Relaxed structures: MnPdNiAu

In MnPdNiAu, one Ni atom in 8 was replaced by Li, Zn or Pt. All runs used one cell of 32 atoms, in which the atoms and the lattice relaxed.

MnPdNiAu (I-4m2), spin-polarized, relaxed in r2SCAN (doubtful):
{"group": "I-4m2", "cell": {"a": 3.916, "c": 7.496}, "sites": [["Au", "2d", 0, 0.5, 0.75], ["Mn", "2a", 0, 0, 0], ["Ni", "2b", 0, 0, 0.5], ["Pd", "2c", 0, 0.5, 0.25]]}

Li substituting for Ni in MnPdNiAu (I-4m2), 1 in 8, spin-polarized, relaxed in r2SCAN (doubtful):
{"group": "I-4m2", "cell": {"a": 7.846, "c": 14.995}, "sites": [["Au", "8i", 0, 0.2499, 0.1266], ["Au", "8i", 0, 0.2503, 0.6234], ["Li", "2b", 0, 0, 0.5], ["Mn", "2c", 0, 0.5, 0.25], ["Mn", "2d", 0, 0.5, 0.75], ["Mn", "4e", 0, 0, 0.2522], ["Mn", "8g", 0.2428, 0.2428, 0], ["Ni", "2a", 0, 0, 0], ["Ni", "4f", 0, 0.5, 0.0001], ["Ni", "8h", 0.2493, 0.2507, 0.75], ["Pd", "8i", 0, 0.2502, 0.8737], ["Pd", "8i", 0, 0.2505, 0.3757]]}

Li substituting for Ni in MnPdNiAu (I-4m2), 1 in 8, spin-polarized, relaxed in PBEsol:
{"group": "I-4m2", "cell": {"a": 7.699, "c": 14.93}, "sites": [["Au", "8i", 0, 0.2499, 0.1268], ["Au", "8i", 0, 0.2503, 0.6233], ["Li", "2b", 0, 0, 0.5], ["Mn", "2c", 0, 0.5, 0.25], ["Mn", "2d", 0, 0.5, 0.75], ["Mn", "4e", 0, 0, 0.2522], ["Mn", "8g", 0.2419, 0.2419, 0], ["Ni", "2a", 0, 0, 0], ["Ni", "4f", 0, 0.5, 0.0003], ["Ni", "8h", 0.2493, 0.2507, 0.75], ["Pd", "8i", 0, 0.25, 0.8737], ["Pd", "8i", 0, 0.2503, 0.3759]]}

Zn substituting for Ni in MnPdNiAu (I-4m2), 1 in 8, spin-polarized, relaxed in r2SCAN (doubtful):
{"group": "I-4m2", "cell": {"a": 7.855, "c": 14.988}, "sites": [["Au", "8i", 0, 0.2502, 0.1267], ["Au", "8i", 0, 0.2518, 0.6243], ["Mn", "2c", 0, 0.5, 0.25], ["Mn", "2d", 0, 0.5, 0.75], ["Mn", "4e", 0, 0, 0.2516], ["Mn", "8g", 0.2423, 0.2423, 0], ["Ni", "2a", 0, 0, 0], ["Ni", "4f", 0, 0.5, 0.5], ["Ni", "8h", 0.2499, 0.2501, 0.75], ["Pd", "8i", 0, 0.2493, 0.3769], ["Pd", "8i", 0, 0.2494, 0.8736], ["Zn", "2b", 0, 0, 0.5]]}

Zn substituting for Ni in MnPdNiAu (I-4m2), 1 in 8, spin-polarized, relaxed in PBEsol:
{"group": "I-4m2", "cell": {"a": 7.71, "c": 14.934}, "sites": [["Au", "8i", 0, 0.2505, 0.1267], ["Au", "8i", 0, 0.2523, 0.6245], ["Mn", "2c", 0, 0.5, 0.25], ["Mn", "2d", 0, 0.5, 0.75], ["Mn", "4e", 0, 0, 0.2514], ["Mn", "8g", 0.242, 0.242, 0], ["Ni", "2a", 0, 0, 0], ["Ni", "4f", 0, 0.5, 0.0001], ["Ni", "8h", 0.25, 0.25, 0.25], ["Pd", "8i", 0, 0.2491, 0.8737], ["Pd", "8i", 0, 0.2495, 0.3765], ["Zn", "2b", 0, 0, 0.5]]}

Pt substituting for Ni in MnPdNiAu (I-4m2), 1 in 8, spin-polarized, relaxed in r2SCAN (doubtful):
{"group": "I-4m2", "cell": {"a": 7.836, "c": 15.176}, "sites": [["Au", "8i", 0, 0.25, 0.1234], ["Au", "8i", 0, 0.2525, 0.6295], ["Mn", "2c", 0, 0.5, 0.25], ["Mn", "2d", 0, 0.5, 0.75], ["Mn", "4e", 0, 0, 0.2479], ["Mn", "8g", 0.2484, 0.2484, 0.5], ["Ni", "2a", 0, 0, 0], ["Ni", "4f", 0, 0.5, 0.5003], ["Ni", "8h", 0.2488, 0.2512, 0.25], ["Pd", "8i", 0, 0.2495, 0.8766], ["Pd", "8i", 0, 0.2519, 0.3706], ["Pt", "2b", 0, 0, 0.5]]}

Pt substituting for Ni in MnPdNiAu (I-4m2), 1 in 8, spin-polarized, relaxed in PBEsol:
{"group": "I-4m2", "cell": {"a": 7.691, "c": 15.093}, "sites": [["Au", "8i", 0, 0.2497, 0.1245], ["Au", "8i", 0, 0.2538, 0.6284], ["Mn", "2c", 0, 0.5, 0.25], ["Mn", "2d", 0, 0.5, 0.75], ["Mn", "4e", 0, 0, 0.249], ["Mn", "8g", 0.2494, 0.2494, 0], ["Ni", "2a", 0, 0, 0], ["Ni", "4f", 0, 0.5, 0.5], ["Ni", "8h", 0.2495, 0.2505, 0.25], ["Pd", "8i", 0, 0.2487, 0.8756], ["Pd", "8i", 0, 0.2526, 0.3719], ["Pt", "2b", 0, 0, 0.5]]}
